Crystal record: BiSb7O12 (P1)

BiSb7O12 was modelled from Bi2O3 (P21/c) by replacing 87.5% of the Bi by Sb in an ordered pattern.

The geometry is from PBEsol (VASP, 520 eV cutoff). Single-point runs followed with G0W0@r2SCAN (VASP).

Computing times, on virtual CPUs of a shared Intel Xeon server
Method | k-points | One run
PBEsol (VASP) | 4×3×3 | 3.5 min on 2 CPUs
r2SCAN (VASP) | 4×3×3 | 6.7 min on 2 CPUs
HSE06 (VASP) | 2×2×2 | 4.6 min on 16 CPUs
G0W0@r2SCAN (VASP) | 2×2×2 | 21 min on 16 CPUs
evGW@r2SCAN (VASP) | 2×1×2 | 21 min on 16 CPUs
One run is the wall time to compute the 20-atom cell from scratch, at fixed geometry with those k-points, plus any analysis of its bands, orbitals and charges, which differs between methods.

The G0W0@r2SCAN k-mesh misses a band edge, which was reached by a step of 0.11 eV along the PBEsol bands. Spin-orbit coupling is left out of the properties listed below, though the crystal holds Bi and Sb.

The crystal is triclinic (P1). Its primitive cell in extended XYZ format, in Å:
20
Lattice="5.6001 0.0145 -0.0787 0.0204 8.3532 -0.0293 -2.9014 -0.0272 6.8095" pbc="T T T"
O 1.32 4.409 0.112
O 4.273 3.965 -0.046
O 2.854 0.189 3.247
O -0.085 8.159 3.345
O 0.417 4.518 2.545
O 2.262 3.908 4.224
O 3.706 0.346 0.776
O -1.031 8.131 5.815
O 0.848 1.388 1.321
O 1.799 6.924 5.209
O 3.284 5.611 1.97
O -0.423 2.677 4.823
Sb -0.965 1.364 2.383
Sb 3.633 6.953 4.266
Sb 5.127 5.535 0.919
Sb 0.432 4.502 4.889
Sb 2.288 3.857 1.966
Sb 0.817 0.359 5.212
Sb 1.9 7.99 1.348
Bi -2.363 2.646 5.88

Method | Band gap (eV) | Formation energy (eV/atom) | Volume per atom (Å³) | Harmonic-mean electron mass (m_e)
PBEsol | 2.14 | −1.357 | 15.83 | 0.827
G0W0@r2SCAN | 3.24 | n/a | n/a | n/a

In PBEsol the gap is indirect; the valence edge is mainly O p and Sb s; the conduction edge is mainly Sb p and O p. evGW@r2SCAN tends to overestimate gaps. The self-consistent evGW@r2SCAN in the program VASP gives a band gap of 3.47 eV. The machine-learned potential SevenNet-0 has no result, as it relaxes the crystal to another structure.